Relaxed structures: MnBr2

Hydrostatic pressure was applied to MnBr2. The atoms and the lattice relaxed at each pressure.

MnBr2 (C2/m), at 3 GPa, spin-polarized, relaxed in rev-vdW-DF2 (VASP):
{"group": "C2/m", "cell": {"a": 6.464, "b": 3.736, "c": 5.887, "beta": 90.33}, "sites": [["Br", "4i", 0.1668, 0.5, 0.2581], ["Mn", "2a", 0, 0, 0]]}

MnBr2 (C2/m), at 4.5 GPa, spin-polarized, relaxed in rev-vdW-DF2 (VASP):
{"group": "C2/m", "cell": {"a": 6.398, "b": 3.701, "c": 5.81, "beta": 90.23}, "sites": [["Br", "4i", 0.1665, 0.5, 0.2618], ["Mn", "2a", 0, 0, 0]]}
